Relaxed structures: Pb2Sn2S3Te

Films of Pb2Sn2S3Te with (100) faces were cut to different thicknesses. Each has the bulk's composition, and bare surfaces. Indices refer to the conventional cell of the ordered crystal (C2/m). The in-plane lattice was held at the bulk's, and all atoms relaxed.

Pb2Sn2S3Te (started in P-1), relaxed in r2SCAN+rVV10:
{"group": "C2/m", "cell": {"a": 14.114, "b": 4.243, "c": 7.3, "beta": 99.69}, "sites": [["Pb", "4i", 0.1384, 0.5, 0.8597], ["S", "2d", 0, 0.5, 0.5], ["S", "4i", 0.2362, 0.5, 0.2571], ["Sn", "4i", 0.1245, 0, 0.39], ["Te", "2a", 0, 0, 0]]}

The (100) surface of Pb2Sn2S3Te (P-1), 6.9 Å film, relaxed in r2SCAN (doubtful: the cells may differ in a second way, such as a distortion that only some of them made, so their differences needn't come from the stated change):
8
Lattice="4.2687 0 0 0 7.3556 0 0 0 19.5284" pbc="T T F"
S 0 2.61 6.723
Pb 0 0.216 7.643
Sn 2.134 3.783 8.064
Te 2.134 1.208 9.764
S 0 4.886 9.764
Sn 2.134 5.989 11.465
Pb 0 2.2 11.886
S 0 7.162 12.805

The (100) surface of Pb2Sn2S3Te (P-1), 6.9 Å film, relaxed in PBEsol (doubtful: the cells may differ in a second way, such as a distortion that only some of them made, so their differences needn't come from the stated change):
8
Lattice="4.2089 0.0003 0 0.0005 7.2646 0 0 0 19.5284" pbc="T T F"
S 0 2.567 6.779
Pb 0 0.121 7.695
Sn 2.104 3.713 8.074
Te 2.105 1.193 9.764
S 0 4.826 9.764
Sn 2.105 5.939 11.454
Pb 0 2.265 11.834
S 0 7.084 12.749

The (100) surface of Pb2Sn2S3Te (P-1), 6.9 Å film, relaxed in r2SCAN+rVV10 (doubtful: the cells may differ in a second way, such as a distortion that only some of them made, so their differences needn't come from the stated change):
8
Lattice="4.242 0 0 0 7.3004 0 0 0 19.5284" pbc="T T F"
S 0 2.575 6.741
Pb 0 0.158 7.665
Sn 2.121 3.747 8.051
Te 2.121 1.199 9.764
S 0 4.849 9.764
Sn 2.121 5.952 11.477
Pb 0 2.241 11.863
S 0 7.124 12.788

The (100) surface of Pb2Sn2S3Te (P-1), 13.8 Å film, relaxed in r2SCAN (doubtful: the cells may differ in a second way, such as a distortion that only some of them made, so their differences needn't come from the stated change):
16
Lattice="4.2687 0 0 0 7.3556 0 0 0 26.4273" pbc="T T F"
S 0.003 2.521 6.174
Pb 0.002 0.117 7.402
Sn 2.138 3.582 7.395
Te 2.136 1.21 9.236
S 0.001 4.865 9.905
Sn 2.136 5.813 11.31
Pb 0.001 2.611 11.555
S 2.136 3.711 12.994
S 4.267 7.269 13.433
Pb 2.133 1.013 14.872
Sn 4.267 5.167 15.118
S 2.134 6.116 16.522
Te 4.267 2.414 17.191
Sn 4.265 0.043 19.032
Pb 2.132 3.508 19.025
S 2.132 1.104 20.253

The (100) surface of Pb2Sn2S3Te (P-1), 13.8 Å film, relaxed in PBEsol (doubtful: the cells may differ in a second way, such as a distortion that only some of them made, so their differences needn't come from the stated change):
16
Lattice="4.2089 0.0003 0 0.0005 7.2646 0 0 0 26.4273" pbc="T T F"
S 0.001 2.485 6.537
Pb 0.001 0.077 7.735
Sn 2.106 3.59 7.752
Te 2.105 1.188 9.593
S 0 4.815 9.935
Sn 2.105 5.787 11.396
Pb 0.001 2.62 11.696
S 2.105 3.685 13.238
S 4.209 7.16 13.189
Pb 2.104 0.96 14.731
Sn 0 5.057 15.032
S 2.105 6.029 16.492
Te 4.208 2.392 16.835
Pb 2.104 3.503 18.693
Sn 4.208 7.255 18.676
S 2.104 1.095 19.89

The (100) surface of Pb2Sn2S3Te (P-1), 13.8 Å film, relaxed in r2SCAN+rVV10 (doubtful: the cells may differ in a second way, such as a distortion that only some of them made, so their differences needn't come from the stated change):
16
Lattice="4.242 0 0 0 7.3004 0 0 0 26.4273" pbc="T T F"
S 4.241 2.419 6.337
Sn 2.12 3.529 7.508
Pb 4.241 0.007 7.601
Te 2.12 1.188 9.399
S 0 4.839 9.934
Sn 2.12 5.788 11.355
Pb 4.242 2.586 11.622
S 2.12 3.682 13.094
S 0.001 7.216 13.333
Pb 2.121 1.012 14.805
Sn 0.001 5.11 15.073
S 2.121 6.059 16.493
Te 0.001 2.409 17.029
Pb 2.122 3.591 18.826
Sn 0.001 0.069 18.919
S 2.122 1.178 20.091

The (100) surface of Pb2Sn2S3Te (P-1), 20.7 Å film, relaxed in r2SCAN (doubtful: the cells may differ in a second way, such as a distortion that only some of them made, so their differences needn't come from the stated change):
24
Lattice="4.2687 0 0 0 7.3556 0 0 0 33.3261" pbc="T T F"
S 4.268 2.601 6.384
Pb 0 0.198 7.526
Sn 2.134 3.68 7.631
Te 2.134 1.245 9.416
S 0 4.838 9.953
Sn 2.133 5.917 11.386
Pb 0 2.664 11.598
S 2.134 3.78 13.192
S 0 7.158 13.178
Pb 2.134 1.047 14.751
Sn 0 5.049 14.913
Te 0 2.416 16.663
S 2.134 6.094 16.663
Sn 0 7.14 18.413
Pb 2.134 3.786 18.575
S 2.135 1.053 20.134
S 0 5.031 20.148
Pb 0 2.169 21.728
Sn 2.135 6.271 21.94
S 0 7.35 23.373
Te 2.135 3.588 23.91
Sn 2.135 1.153 25.695
Pb 0 4.635 25.8
S 0 2.232 26.942

The (100) surface of Pb2Sn2S3Te (P-1), 20.7 Å film, relaxed in PBEsol (doubtful: the cells may differ in a second way, such as a distortion that only some of them made, so their differences needn't come from the stated change):
24
Lattice="4.2089 0.0003 0 0.0005 7.2646 0 0 0 33.3261" pbc="T T F"
S 0.001 2.52 6.621
Pb 0.001 0.116 7.744
Sn 2.106 3.639 7.862
Te 2.105 1.191 9.645
S 0.001 4.765 9.974
Sn 2.105 5.84 11.452
Pb 0.001 2.605 11.697
S 0.001 7.091 13.126
S 2.105 3.707 13.336
Pb 2.105 1.024 14.749
Sn 0.001 4.967 14.946
Te 0 2.387 16.663
S 2.105 6.019 16.663
Sn 0 7.071 18.381
Pb 2.105 3.749 18.577
S 2.104 1.067 19.99
S 0 4.946 20.2
Pb 0 2.168 21.629
Sn 2.104 6.198 21.874
S 0 0.008 23.352
Te 2.104 3.582 23.681
Sn 2.104 1.134 25.464
Pb 4.208 4.657 25.583
S 4.208 2.253 26.705

The (100) surface of Pb2Sn2S3Te (P-1), 20.7 Å film, relaxed in r2SCAN+rVV10 (doubtful: the cells may differ in a second way, such as a distortion that only some of them made, so their differences needn't come from the stated change):
24
Lattice="4.242 0 0 0 7.3004 0 0 0 33.3261" pbc="T T F"
S 0.002 2.526 6.493
Pb 0.001 0.115 7.65
Sn 2.124 3.647 7.704
Te 2.122 1.229 9.518
S 0 4.802 9.968
Sn 2.124 5.878 11.41
Pb 0.001 2.622 11.647
S 4.241 7.121 13.153
S 2.122 3.746 13.255
Pb 2.121 1.04 14.748
Sn 0 5.001 14.927
Te 0 2.398 16.663
S 2.121 6.049 16.663
Sn 0 7.096 18.399
Pb 2.121 3.757 18.579
S 2.12 1.051 20.072
S 0.001 4.976 20.173
Pb 4.241 2.175 21.679
Sn 2.118 6.219 21.916
S 0 7.295 23.358
Te 2.12 3.568 23.808
Sn 2.118 1.15 25.623
Pb 4.241 4.681 25.676
S 4.24 2.27 26.833
